Computed properties of CaTiPb2O6 (F-43m)

CaTiPb2O6 was derived from CaZrPb2O6 (F-43m; itself made from SrCaZrSnO6 by substitution) by replacing Zr by Ti.

HSE06: hybrid DFT (VASP), gave the structure
r2SCAN: meta-GGA DFT (VASP), relaxed for itself
HSEsol+SOC: hybrid DFT (our DFT code), at the HSE06 geometry
SevenNet-l3i5: machine-learned potential, relaxed for itself

Computing times, on virtual CPUs of a shared AMD EPYC server
Method | k-points | One run
HSE06 (VASP) | 2×2×2 | not given
r2SCAN (VASP) | 5×5×5 | not given
HSEsol+SOC (our DFT code) | 3×3×3 | 2.2 min on 2 CPUs
HSE06+BSE (VASP) | 5×5×5 | not given
SevenNet-l3i5 | n/a | under 1 s on 1 CPU
One run is the wall time to compute the 10-atom cell from scratch, at fixed geometry with those k-points, plus any analysis of its bands, orbitals and charges, which differs between methods. Semilocal runs correct the energies, forces and stresses of HSE06 (VASP) for a coarse k-mesh, and a single run's time leaves them out. The time of a method with +BSE in its name includes its semilocal bands and screening, but not the run whose gap it borrows.

A machine-learned potential finds that this structure, once disturbed, distorts and gains at least 110 meV per atom. Optical values are for the mean permittivity over polarisations, from direct transitions, broadened by 0.1 eV or more, and lack excitons, local fields and phonons. They have a k-mesh of their own (10×10×10), which can leave them a few per cent off. For HSEsol+SOC they come from the transitions of r2SCAN, all moved by the difference between the direct gaps, which can jump by a few tenths of an eV where that gap changes its k-point or its bands. For HSE06 they come from its own bands, often on a coarser mesh. The onset of absorption is not the band gap. In tests on known crystals, it was typically 23% too low in PBEsol and 8% too low in r2SCAN, but 9% too high with the hybrid HSE06. In tests on transparent crystals, the index at 589 nm was typically 11% too high in PBEsol and 6% too high in r2SCAN, and 3 or 4% off with the hybrid HSE06. HSEsol is HSE06's screened hybrid on PBEsol in place of PBE. The HSE06 k-mesh is coarse, which can put its gap about 0.1 eV off.

data_CaTiPb2O6
_symmetry_space_group_name_H-M 'F-43m'
_symmetry_Int_Tables_number 216
_cell_length_a 8.077
_cell_length_b 8.077
_cell_length_c 8.077
_cell_angle_alpha 90
_cell_angle_beta 90
_cell_angle_gamma 90
loop_
_atom_site_label
_atom_site_fract_x
_atom_site_fract_y
_atom_site_fract_z
O1 0 0 0.2606
Ca1 0.25 0.25 0.25
Ti1 0 0 0.5
Pb1 0.25 0.25 0.75
Pb2 0 0 0

Ti has 6 O at 1.93 Å.

At 0 K, SevenNet-l3i5 finds it unstable, with imaginary vibration at the zone centre (down to 207i cm⁻¹).

Property | HSE06 | r2SCAN | HSEsol+SOC | SevenNet-l3i5
Band gap (eV) | 3.55 | 2.38 | 3.50 | n/a
Formation energy (eV/atom) | −1.970 | −2.146 | n/a | −1.894
Volume per atom (Å³) | 13.17 | 13.35 | n/a | 13.77
Onset of strong absorption (10 per μm), in eV | 4.65 | 3.57 | 4.60 | n/a
Reflectance at 589 nm (%) | 15.3 | 19.4 | 16.2 | n/a
Refractive index at 589 nm | 2.29 | 2.58 | 2.34 | n/a

In HSE06 the gap is nearly direct; the valence edge is mainly O p; the conduction edge is mainly Ti d and Pb s. Excitons were added by the Bethe-Salpeter equation (HSE06+BSE, in VASP), on r2SCAN bands moved rigidly to the gap of HSE06. The equation's k-mesh and limited bands can put its refractive index 5% off, or 10% near the absorption edge. HSE06's gap is often 1 to 3 eV too narrow in a wide-gap crystal, and about 1 eV in a thin film, which puts the excitons too low by as much, and an index up to 15% too high. In HSE06+BSE, the mean refractive index at 589 nm is 2.52.